Relaxed structures: TaWS2Se2

One point defect at a time was put into TaWS2Se2: Se vacancy; Ta vacancy. The perfect cell has 24 atoms. Its lattice was held, and the atoms relaxed.

A neutral Se vacancy in TaWS2Se2 (P-6m2), 24-atom cell, relaxed in r2SCAN+D3(BJ) (GPAW):
{"group": "P3m1", "cell": {"a": 6.621, "c": 12.582}, "sites": [["S", "1a", 0, 0, 0.1218], ["S", "1a", 0, 0, 0.8809], ["S", "3d", 0.0027, 0.5013, 0.1259], ["S", "3d", 0.0027, 0.5014, 0.8768], ["Se", "1b", "1/3", "2/3", 0.6351], ["Se", "3d", 0.3321, 0.166, 0.368], ["Se", "3d", 0.3396, 0.1698, 0.6288], ["Ta", "1b", "1/3", "2/3", 0.0013], ["Ta", "3d", 0.3436, 0.1718, 0.0012], ["W", "1a", 0, 0, 0.499], ["W", "3d", 0.0149, 0.5074, 0.4987]]}

A neutral Se vacancy in TaWS2Se2 (P-6m2), 24-atom cell, relaxed in PBE+D3(BJ) (GPAW):
{"group": "P3m1", "cell": {"a": 6.579, "c": 12.321}, "sites": [["S", "1a", 0, 0, 0.1284], ["S", "1a", 0, 0, 0.8729], ["S", "3d", 0.0002, 0.5001, 0.8731], ["S", "3d", 0.5002, 0.0004, 0.1284], ["Se", "1b", "1/3", "2/3", 0.6414], ["Se", "3d", 0.3326, 0.1663, 0.3639], ["Se", "3d", 0.3402, 0.1701, 0.633], ["Ta", "1b", "1/3", "2/3", 0.0011], ["Ta", "3d", 0.3334, 0.1667, 0.0005], ["W", "1a", 0, 0, 0.4993], ["W", "3d", 0.0173, 0.5086, 0.4988]]}

A neutral Ta vacancy in TaWS2Se2 (P-6m2), 24-atom cell, relaxed in r2SCAN+D3(BJ) (VASP):
{"group": "P-6m2", "cell": {"a": 6.622, "c": 12.604}, "sites": [["S", "2i", "2/3", "1/3", 0.1199], ["S", "6n", 0.1724, 0.3448, 0.1242], ["Se", "2g", 0, 0, 0.3683], ["Se", "6n", 0.5002, 0.0003, 0.3684], ["Ta", "3j", 0.0145, 0.5072, 0], ["W", "1f", "2/3", "1/3", 0.5], ["W", "3k", 0.1667, 0.3333, 0.5]]}

A neutral Ta vacancy in TaWS2Se2 (P-6m2), 24-atom cell, relaxed in PBE+D3(BJ) (GPAW):
{"group": "P-6m2", "cell": {"a": 6.579, "c": 12.321}, "sites": [["S", "2g", 0, 0, 0.1238], ["S", "6n", 0.5041, 0.0083, 0.128], ["Se", "2h", "1/3", "2/3", 0.3636], ["Se", "6n", 0.3329, 0.1665, 0.3637], ["Ta", "3j", 0.347, 0.1735, 0], ["W", "1b", 0, 0, 0.5], ["W", "3k", 0.5, 0, 0.5]]}
